Relaxed structures: GeSi3O8

One point defect at a time was put into GeSi3O8: Ge-on-Si antisite (site 1 of 2); Si vacancy (site 2 of 2); Ge-on-Si antisite (site 2 of 2). The perfect cell has 24 atoms. Its lattice was held, and the atoms relaxed.

A neutral Ge-on-Si antisite (site 1 of 2) in GeSi3O8 (C2), 24-atom cell, relaxed in LDA (GPAW):
{"group": "C2", "cell": {"a": 15.261, "b": 6.92, "c": 6.932, "beta": 116.8}, "sites": [["Ge", "2b", 0, 0.0695, 0.5], ["Ge", "4c", 0.2497, 0.4299, 0.7504], ["O", "4c", 0.0271, 0.711, 0.21], ["O", "4c", 0.0278, 0.2179, 0.7228], ["O", "4c", 0.0968, 0.4443, 0.0526], ["O", "4c", 0.1048, 0.9331, 0.556], ["O", "4c", 0.1417, 0.5571, 0.5953], ["O", "4c", 0.1455, 0.0718, 0.1133], ["O", "4c", 0.224, 0.773, 0.4141], ["O", "4c", 0.2255, 0.2897, 0.9305], ["Si", "2a", 0, 0.5742, 0], ["Si", "4c", 0.1237, 0.7446, 0.4396], ["Si", "4c", 0.1244, 0.2557, 0.9512]]}

A neutral Si vacancy (site 2 of 2) in GeSi3O8 (C2), 24-atom cell, spin-polarized, relaxed in LDA (GPAW):
23
Lattice="-4.8896 -4.8968 0 4.9055 -4.8984 -0.0004 4.8797 0.017 6.8108" pbc="T T T"
Ge -1.499 -1.65 0.039
Ge -1.393 -5.906 0.267
O -1.146 -7.66 0.416
O -1.27 -3.291 0.707
O 3.649 -5.302 1.227
O 0.556 -3.931 1.623
Si 3.862 -3.757 1.699
O -0.948 -5.419 1.946
O 5.324 -3.615 2.398
O 3.183 -8.474 2.675
O 2.729 -3.387 2.812
Si 1.126 -3.451 3.137
Si 1.691 -8.372 3.402
O 0.662 -2.007 3.724
O 1.753 -6.94 4.155
O 0.875 -4.494 4.335
O 6.599 -4.633 4.528
Si 5.803 -5.95 5.028
Si 1.039 -5.875 5.15
O 4.428 -1.517 5.467
O 4.383 -5.444 5.642
O 6.648 -6.643 6.239
O 1.816 -5.652 6.574

A neutral Ge-on-Si antisite (site 2 of 2) in GeSi3O8 (C2), 24-atom cell, relaxed in LDA (GPAW):
24
Lattice="-4.8896 -4.8968 0 4.9055 -4.8984 -0.0004 4.8797 0.017 6.8108" pbc="T T T"
O -1.347 -3.233 0.215
O -1.299 -8.202 0.336
O -1.097 -5.713 1.474
O 3.831 -5.624 1.478
Ge -0.879 -3.993 1.724
Si 4.04 -4.022 1.73
O 0.715 -8.63 2.069
O 0.8 -3.681 2.072
O 3.191 -3.532 3.025
O 3.125 -8.38 3.126
Si 1.533 -8.211 3.411
Si 1.631 -3.311 3.42
O 1.253 -6.661 3.788
O 1.399 -1.766 3.853
O 1.224 -4.221 4.7
O 5.987 -4.212 4.689
Si 0.867 -5.756 5.076
Si 5.766 -5.765 5.091
O 4.177 -6.022 5.348
O 4.159 -0.966 5.373
O 1.625 -6.229 6.441
O 6.516 -6.104 6.499
Ge 3.317 -6.491 6.794
Ge 8.213 -6.389 6.803
